Crystal record: Ba3SrNb2S9 (P-3m1)

This crystal was modelled from Ba3SrNb2O9 (P-3m1) by replacing O by S.

Method
VASP relaxed the cell in r2SCAN, with PBE PAW potentials (S, Sr_sv, Nb_sv, Ba_sv_GW), a 520 eV cutoff, Gaussian smearing of 0.02 eV. That geometry also served for the hybrid HSE06@PBE (GPAW). A copy was also relaxed with PBE (VASP).

Computing times, on virtual CPUs of a shared server
Method | k-points | One run
r2SCAN (VASP) | 4×4×3 | not given
r2SCAN (GPAW) | 4×4×3 | 34 min on 8 CPUs
PBE (VASP) | 4×4×3 | not given
MS2 (VASP) | 4×4×3 | not given
HSE06@PBE (GPAW) | 2×2×2 | 2 min on 6 CPUs
One run is the wall time to compute the 15-atom cell from scratch, at fixed geometry with those k-points, plus any analysis of its bands, orbitals and charges, which differs between methods.

A machine-learned potential finds that this structure, once disturbed, distorts and gains at least 33 meV per atom. The formation energy's elemental references include the S8 molecule.

Structure
The crystal is trigonal (P-3m1). Its primitive cell in extended XYZ format, in Å:
15
Lattice="6.9902 0 0 -3.4951 6.0537 0 0 0 9.745" pbc="T T T"
S 1.763 1.018 6.902
S 3.495 4.018 6.902
S 5.227 1.018 6.902
S 1.732 5.036 2.843
S 0 2.036 2.843
S -1.732 5.036 2.843
S 3.495 0 0
S 1.748 3.027 0
S -1.748 3.027 0
Sr 0 0 4.872
Nb 3.495 2.018 8.075
Nb 0 4.036 1.67
Ba 0 0 0
Ba 3.495 2.018 2.416
Ba 0 4.036 7.329

Properties
Band gap (eV): r2SCAN gives 0.67, HSE06@PBE gives 1.45, PBE gives 0.44
Formation energy (eV/atom): r2SCAN gives −1.772, PBE gives −1.508
Volume per atom (Å³): r2SCAN gives 27.49, PBE gives 27.80
Harmonic-mean electron mass (m_e): r2SCAN gives 0.383, PBE gives 0.344

In r2SCAN the gap is nearly direct; the valence edge is mainly S p; the conduction edge is mainly Nb d.

Stability
At 0 K, PBE finds it unstable, with imaginary vibration at the zone centre (down to 126i cm⁻¹).